Crystal record: HfZr3Co4Ni4In4 (P-43m)

This crystal was built from HfCoNiIn (F-43m) by replacing 75% of the Hf by Zr in an ordered pattern.

Method
We optimised the atoms and lattice with plane-wave r2SCAN in our DFT code, keeping the symmetry. For comparison we relaxed it with the hybrid HSE06 (our DFT code) and PBEsol (VASP).

Computing times, on virtual CPUs of a shared AMD EPYC server
Method | k-points | One run
r2SCAN (our DFT code) | 5×5×5 | 3.2 min on 1 CPU
r2SCAN (VASP) | 5×5×5 | not given
PBEsol (VASP) | 5×5×5 | not given
r2SCAN+rVV10 (our DFT code) | 5×5×5 | 71 s on 2 CPUs
HSE06 (our DFT code) | 5×5×5 | 97 s on 16 CPUs
HSE12s (our DFT code) | 5×5×5 | 2.5 min on 16 CPUs
PBEsol+DMFT (w2dynamics) | 6×6×6 | not given
One run is the wall time to compute the 16-atom cell from scratch, at fixed geometry with those k-points, plus any analysis of its bands, orbitals and charges, which differs between methods. DMFT's k-points and times are for primitive cells, which can have fewer atoms, and one run covers its bands and all the iterations of its loop.

r2SCAN tends to overstate a metal's moments. HSE06 tends to make a metal's bands too wide and its moments too large, so a GGA is often nearer to measurement. The density of states is a broadened average over interpolated bands, and can be 20% or more from the value at the Fermi level itself. Bulk HfZr3Co4Ni4In4 was computed with parallel spins. At its relaxed geometry under PBEsol, the lower of two antiparallel starts ends within 15 meV per magnetic atom, so the true order is left open. That test may not hold for r2SCAN, which finds much larger moments.

Properties
Property | Method and value
Formation energy (eV/atom) | r2SCAN gives −0.392, HSE06 gives −0.540, PBEsol gives −0.362
Spin moment per atom (μB) | r2SCAN gives 0.49, HSE06 gives 0.50, PBEsol gives 0.19
Volume per atom (Å³) | r2SCAN gives 15.55, HSE06 gives 15.72, PBEsol gives 14.93
Density of states within 0.4 eV of E_F (states/eV per atom) | r2SCAN gives 0.29, HSE06 gives 0.15, PBEsol gives 0.81

It has no band gap in r2SCAN. It has none in HSE06 or HSE12s either. Dynamical mean-field theory (PBEsol+DMFT in w2dynamics; U = 7.3 eV and J = 0.88 eV on Co d; U = 8.5 eV and J = 0.93 eV on Ni d) describes the paramagnet at 600 K. Such results depend on U and J. The paramagnet is a metal whose quasiparticles are damped, so its mass enhancement is rough. It has a mass enhancement of 2.1 and unscreened d moments of up to 0.7 μB.

Stability
At 0 K, the machine-learned potential SevenNet-l3i5 finds no imaginary vibration at the zone centre.

Structure
The crystal is cubic (P-43m). Its primitive cell in extended XYZ format, in Å:
16
Lattice="0 6.29 0 0 0 6.29 6.29 0 0" pbc="T T T"
Co 4.727 4.708 4.708
Co 1.563 4.708 1.582
Co 1.563 1.582 4.708
Co 4.727 1.582 1.582
Ni 1.563 1.582 1.582
Ni 4.727 1.582 4.708
Ni 4.727 4.708 1.582
Ni 1.563 4.708 4.708
In 3.145 3.145 3.145
In 0 3.145 0
In 0 0 3.145
In 3.145 0 0
Zr 0 0 0
Zr 3.145 0 3.145
Zr 3.145 3.145 0
Hf 0 3.145 3.145